Crystal record: VTi3O8 (C222)

This crystal was modelled from NbTi3O8 (C222; itself made from TiO2 by substitution) by replacing Nb by V.

Quantum ESPRESSO relaxed the cell in PBE, with GBRV 1.5 ultrasoft PBE pseudopotentials, cutoffs of 50 Ry for the orbitals and 400 Ry for the density, and Gaussian smearing of 0.1 eV. A copy was also relaxed with the machine-learned potential SevenNet-0.

Computing times, on virtual CPUs of a shared server
Method | k-points | One run
PBE (Quantum ESPRESSO) | 6×6×6 | 2.1 min on 16 CPUs
SevenNet-0 | n/a | under 1 s on 1 CPU
One run is the wall time to compute the 12-atom cell from scratch, at fixed geometry with those k-points, plus any analysis of its bands, orbitals and charges, which differs between methods.

The density of states is a broadened average over interpolated bands, and can be 20% or more from the value at the Fermi level itself. The orbitals' densities at the program's own Fermi level add up to more than the PBE density of states. Two such values in three are over 10% too low, and some by half. PBE often misses the gap of magnetic compounds like this one. The spins were started parallel, and another order may lie lower.

The crystal is orthorhombic (C222). Its primitive cell in extended XYZ format, in Å:
12
Lattice="-2.8736 -4.6856 0 5.4966 0.0117 0 0 0 5.3611" pbc="T T T"
O 2.302 -3.303 4.003
O 3.766 -0.96 0
O 0.321 -1.371 4.003
O -1.143 -3.714 0
O 1.003 -0.988 1.358
O -0.398 -3.297 2.681
O 1.62 -3.686 1.358
O 3.021 -1.377 2.681
Ti 0 0 0
Ti -1.437 -2.343 4.019
Ti 2.748 0.006 1.342
V 1.312 -2.337 2.681

At 0 K, SevenNet-0 finds it unstable, with imaginary vibration at the zone centre (down to 143i cm⁻¹).

Formation energy (eV/atom): PBE gives −2.852
Spin moment per atom (μB): PBE gives 0.08
Volume per atom (Å³): PBE gives 11.49, SevenNet-0 gives 11.68
Density of states within 0.4 eV of E_F (states/eV per atom): PBE gives 0.28

It has no band gap in PBE, and the states at the Fermi level are mainly V d.